Relaxed structures: InAlO3

A uniaxial stress strained InAlO3 along [0001]. Positive strain is tensile. Indices refer to the conventional cell of the ordered crystal (R3m). The atoms and the rest of the lattice relaxed, so that the only stress is the imposed one.

InAlO3 (R3m), relaxed in PBE (VASP):
{"group": "R3m", "cell": {"a": 3.276, "c": 18.15}, "sites": [["Al", "3a", 0, 0, 0.3062], ["In", "3a", 0, 0, 0.807], ["O", "3a", 0, 0, 0.2009], ["O", "3a", 0, 0, 0.411], ["O", "3a", 0, 0, 0.972]]}

InAlO3 (R3m), -0.8% uniaxial strain along [0001], relaxed in PBE (VASP):
{"group": "R3m", "cell": {"a": 3.284, "c": 18.005}, "sites": [["Al", "3a", 0, 0, 0.3062], ["In", "3a", 0, 0, 0.8071], ["O", "3a", 0, 0, 0.2007], ["O", "3a", 0, 0, 0.4112], ["O", "3a", 0, 0, 0.9719]]}

InAlO3 (R3m), +0.8% uniaxial strain along [0001], relaxed in PBE (VASP):
{"group": "R3m", "cell": {"a": 3.269, "c": 18.295}, "sites": [["Al", "3a", 0, 0, 0.6938], ["In", "3a", 0, 0, 0.1931], ["O", "3a", 0, 0, 0.0279], ["O", "3a", 0, 0, 0.5892], ["O", "3a", 0, 0, 0.799]]}

InAlO3 (R3m), +1.6% uniaxial strain along [0001], relaxed in PBE (VASP):
{"group": "R3m", "cell": {"a": 3.262, "c": 18.44}, "sites": [["Al", "3a", 0, 0, 0.3062], ["In", "3a", 0, 0, 0.8068], ["O", "3a", 0, 0, 0.2012], ["O", "3a", 0, 0, 0.4106], ["O", "3a", 0, 0, 0.9721]]}

InAlO3 (R3m), +1.6% uniaxial strain along [0001], other dimensions held, relaxed in PBE (VASP):
{"group": "R3m", "cell": {"a": 3.276, "c": 18.44}, "sites": [["Al", "3a", 0, 0, 0.3062], ["In", "3a", 0, 0, 0.8069], ["O", "3a", 0, 0, 0.2011], ["O", "3a", 0, 0, 0.4108], ["O", "3a", 0, 0, 0.9721]]}
